Relaxed structures: RuCuAl4

In RuCuAl4, one Al atom in 16 (10-fold site) was replaced by Si, In or Sn. All runs used one cell of 24 atoms, in which the atoms and the lattice relaxed.

RuCuAl4 (R-3m), relaxed in PBEsol (VASP):
{"group": "R-3m", "cell": {"a": 4.08, "c": 20.271}, "sites": [["Al", "6c", 0, 0, 0.1248], ["Al", "6c", 0, 0, 0.3737], ["Cu", "3b", 0, 0, 0.5], ["Ru", "3a", 0, 0, 0]]}

Si substituting for Al (10-fold site) in RuCuAl4 (R-3m), 1 in 16, relaxed in PBEsol (VASP):
{"group": "R3m", "cell": {"a": 8.015, "c": 20.644}, "sites": [["Al", "3a", 0, 0, 0.129], ["Al", "3a", 0, 0, 0.3776], ["Al", "3a", 0, 0, 0.6194], ["Al", "9b", 0.1678, 0.3356, 0.4582], ["Al", "9b", 0.1682, 0.3365, 0.705], ["Al", "9b", 0.1721, 0.3442, 0.2127], ["Al", "9b", 0.1733, 0.3465, 0.9653], ["Cu", "3a", 0, 0, 0.7411], ["Cu", "9b", 0.0026, 0.5013, 0.7537], ["Ru", "3a", 0, 0, 0.2508], ["Ru", "9b", 0.1879, 0.3757, 0.5811], ["Si", "3a", 0, 0, 0.854]]}

In substituting for Al (10-fold site) in RuCuAl4 (R-3m), 1 in 16, relaxed in PBEsol (VASP):
{"group": "R3m", "cell": {"a": 8.179, "c": 20.489}, "sites": [["Al", "3a", 0, 0, 0.1227], ["Al", "3a", 0, 0, 0.3868], ["Al", "3a", 0, 0, 0.8739], ["Al", "9b", 0.0016, 0.5008, 0.3723], ["Al", "9b", 0.0077, 0.5038, 0.6226], ["Al", "9b", 0.0079, 0.5039, 0.8753], ["Al", "9b", 0.1677, 0.3354, 0.4587], ["Cu", "3a", 0, 0, 0.5038], ["Cu", "9b", 0.167, 0.3341, 0.8313], ["In", "3a", 0, 0, 0.6289], ["Ru", "3a", 0, 0, 0.9993], ["Ru", "9b", 0.0255, 0.5127, 0.0013]]}

Sn substituting for Al (10-fold site) in RuCuAl4 (R-3m), 1 in 16, relaxed in PBEsol (VASP):
{"group": "R3m", "cell": {"a": 8.129, "c": 20.646}, "sites": [["Al", "3a", 0, 0, 0.126], ["Al", "3a", 0, 0, 0.6099], ["Al", "3a", 0, 0, 0.8781], ["Al", "9b", 0.0016, 0.5008, 0.8752], ["Al", "9b", 0.1668, 0.3337, 0.9598], ["Al", "9b", 0.171, 0.3419, 0.4579], ["Al", "9b", 0.1711, 0.3422, 0.7123], ["Cu", "3a", 0, 0, 0.4944], ["Cu", "9b", 0.0006, 0.5003, 0.5023], ["Ru", "3a", 0, 0, 0.0008], ["Ru", "9b", 0.1801, 0.3602, 0.3326], ["Sn", "3a", 0, 0, 0.3706]]}
